Relaxed structures: AuCuSn2

Films of AuCuSn2 with (11-20) faces were cut to different thicknesses. Each has the bulk's composition, and bare surfaces. The in-plane lattice was held at the bulk's, and all atoms relaxed.

The (11-20) surface of AuCuSn2 (P-3m1), 4.3 Å film, relaxed in PBE (VASP):
8
Lattice="5.3351 0 0 0 7.4646 0 0 0 15.1515" pbc="T T F"
Sn 4.198 1.403 6.372
Sn 1.137 6.062 6.372
Cu 0 3.732 6.828
Au 2.668 3.732 6.885
Cu 0 0 8.323
Au 2.668 0 8.266
Sn 1.137 2.329 8.779
Sn 4.198 5.135 8.779

The (11-20) surface of AuCuSn2 (P-3m1), 6.5 Å film, relaxed in PBE (VASP):
12
Lattice="5.3351 0 0 0 7.4646 0 0 0 17.3031" pbc="T T F"
Sn 4.137 1.235 6.5
Sn 1.198 6.23 6.5
Cu 0 3.732 6.666
Au 2.668 3.732 6.667
Cu 0 0 8.652
Au 2.668 0 8.652
Sn 1.196 2.363 8.652
Sn 4.14 5.102 8.652
Cu 0 3.732 10.637
Au 2.668 3.732 10.636
Sn 4.137 1.235 10.804
Sn 1.198 6.23 10.804

The (11-20) surface of AuCuSn2 (P-3m1), 8.6 Å film, relaxed in PBE (VASP):
16
Lattice="5.3351 0 0 0 7.4646 0 0 0 19.4546" pbc="T T F"
Sn 4.176 1.243 6.483
Sn 1.16 6.222 6.483
Cu 0 3.732 6.632
Au 2.668 3.732 6.623
Au 2.668 0 8.585
Cu 0 0 8.681
Sn 1.23 2.435 8.666
Sn 4.105 5.03 8.666
Sn 4.105 1.298 10.789
Cu 0 3.732 10.773
Sn 1.23 6.167 10.789
Au 2.668 3.732 10.87
Cu 0 0 12.823
Au 2.668 0 12.831
Sn 1.16 2.489 12.971
Sn 4.176 4.975 12.971
